Relaxed structures: CrSBr

Sheets with different numbers of (001) layers were taken from layered CrSBr, stacked as in the bulk. Indices refer to the conventional cell of the ordered crystal (Pmmn). Each sheet stands free in vacuum, and its atoms and in-plane lattice relaxed.

A sheet of CrSBr (Pmmn), 1 layer, spin-polarized, relaxed in r2SCAN+rVV10:
6
Lattice="4.7356 0 0 0 3.5195 0 0 0 18.6518" pbc="T T F"
Br 2.368 1.76 6.522
Cr 2.368 0 8.309
S 0 0 8.73
S 2.368 1.76 9.922
Cr 0 1.76 10.343
Br 0 0 12.129

A sheet of CrSBr (Pmmn), 1 layer, spin-polarized, relaxed in rVV10:
6
Lattice="4.7602 0 0 0 3.5593 0 0 0 18.6518" pbc="T T F"
Br 2.38 1.78 6.479
Cr 2.38 0 8.291
S 0 0 8.741
S 2.38 1.78 9.911
Cr 0 1.78 10.361
Br 0 0 12.173

A sheet of CrSBr (Pmmn), 2 layers, spin-polarized, relaxed in r2SCAN+rVV10:
12
Lattice="4.7392 0 0 0 3.5226 0 0 0 26.5769" pbc="T T F"
Br 2.37 1.761 6.489
Cr 2.37 0 8.274
S 0 0 8.69
S 2.37 1.761 9.888
Cr 0 1.761 10.302
Br 0 0 12.083
Br 2.37 1.761 14.494
Cr 2.37 0 16.275
S 0 0 16.689
S 2.37 1.761 17.887
Cr 0 1.761 18.303
Br 0 0 20.088

A sheet of CrSBr (Pmmn), 2 layers, spin-polarized, relaxed in rVV10:
12
Lattice="4.7654 0 0 0 3.565 0 0 0 26.5769" pbc="T T F"
Br 2.383 1.783 6.462
Cr 2.383 0 8.272
S 0 0 8.715
S 2.383 1.783 9.892
Cr 0 1.783 10.333
Br 0 0 12.136
Br 2.383 1.783 14.44
Cr 2.383 0 16.244
S 0 0 16.685
S 2.383 1.783 17.862
Cr 0 1.783 18.305
Br 0 0 20.115
